Monoclinic CdZn2SSe2 from first principles

The starting structure is that of ZnSe (F-43m), with 1/3 of the Se replaced by S and 1/3 of the Zn replaced by Cd in one ordered arrangement.

PBE: plane-wave DFT (GPAW), gave the structure
HSE06+D3(BJ): hybrid DFT (VASP), at the PBE geometry
PET-OMAD-S: machine-learned potential, relaxed for itself
GLLB-SC: DFT with a model potential (GPAW), at the PBE geometry

Computing times, on virtual CPUs of a shared server
Method | k-points | One run
PBE (GPAW) | 6×6×5 | 3.7 min on 2 CPUs
GLLB-SC (GPAW) | 6×6×5 | 2.9 min on 2 CPUs
HSE06+D3(BJ) (VASP) | 4×4×3 | not given
PET-OMAD-S | n/a | under 1 s on 1 CPU
One run is the wall time to compute the 6-atom cell from scratch, at fixed geometry with those k-points, plus any analysis of its bands, orbitals and charges, which differs between methods.

The formation energy's elemental references include the S8 molecule.

{"space_group": "Cm (No. 8)", "abc_angstrom": [13.568, 4.065, 5.797], "angles": [90, 115.02, 90], "sites": [["S", "2a", 0.491, 0, 0.2259], ["Zn", "2a", 0.9967, 0, 0.0111], ["Zn", "2a", 0.3416, 0, 0.3333], ["Se", "2a", 0.8434, 0, 0.5813], ["Se", "2a", 0.1662, 0, 0.9477], ["Cd", "2a", 0.6611, 0, 0.6506]]}

Cd has 1 S at 2.57 and 3 Se at 2.65 to 2.67 Å.

Band gap (eV): PBE gives 0.97, HSE06+D3(BJ) gives 2.03, GLLB-SC gives 1.94
Formation energy (eV/atom): PBE gives −0.698, PET-OMAD-S gives −0.667
Volume per atom (Å³): PBE gives 24.14, PET-OMAD-S gives 22.98
Bulk modulus (GPa): PBE gives 56, PET-OMAD-S gives 62
Harmonic-mean electron mass (m_e): PBE gives 0.098, GLLB-SC gives 0.128
Harmonic-mean hole mass (m_e): PBE gives 0.25, GLLB-SC gives 0.32
Shear modulus (GPa): PBE gives 24, PET-OMAD-S gives 24

In PBE the gap is direct; the valence edge is mainly Se p.

At 0 K, PBE finds no imaginary vibration at the zone centre.